LuNbO2Se2 (P-4m2)

The starting structure is that of ZrO2 (P4_2/nmc), with Zr replaced by equal parts of Lu and Nb and half of the O replaced by Se in one ordered arrangement.

How was it computed?
VASP relaxed the cell in LDA, with PBE PAW potentials (O, Se, Nb_sv, Lu_3), a 520 eV cutoff, Gaussian smearing of 0.1 eV. A copy was also relaxed with the machine-learned potential MACE-MPA-0.

Computing times, on virtual CPUs of a shared server
Method | k-points | One run
LDA (VASP) | 10×10×4 | 2.4 min on 1 CPU
r2SCAN+rVV10 (VASP) | 10×10×4 | 4.2 min on 2 CPUs
MACE-MPA-0 | n/a | under 1 s on 1 CPU
One run is the wall time to compute the 6-atom cell from scratch, at fixed geometry with those k-points, plus any analysis of its bands, orbitals and charges, which differs between methods.

A machine-learned potential finds that this structure, once disturbed, distorts and gains at least 726 meV per atom. The density of states is a broadened average over interpolated bands, and can be 20% or more from the value at the Fermi level itself. The orbitals' densities at the program's own Fermi level add up to more than the LDA density of states. Two such values in three are over 10% too low, and some by half. LDA (VASP): With the Lu_3 pseudopotential, Lu's bonds to O and F come out up to about 1% shorter than in all-electron runs with the same functional, and volumes up to 4% smaller.

Where are the atoms?
The crystal is tetragonal, P-4m2 (No. 115), with a = 3.515 Å, c = 8.920 Å. Its sites are O 2g (1/2, 0, 0.121); Se 2g (0, 1/2, 0.313); Nb 1c (1/2, 1/2, 1/2); Lu 1a (0, 0, 0).

What does the calculation predict?
Property | Method and value
Formation energy (eV/atom) | LDA gives −1.534, MACE-MPA-0 gives −1.502
Volume per atom (Å³) | LDA gives 18.37, MACE-MPA-0 gives 21.09
Density of states at E_F (states/eV per atom) | LDA gives 0.29

It has no band gap in LDA, and the states at the Fermi level are mainly Nb d and O p.

What is known of its stability?
At 0 K, MACE-MPA-0 finds a vibration that is very soft or unstable.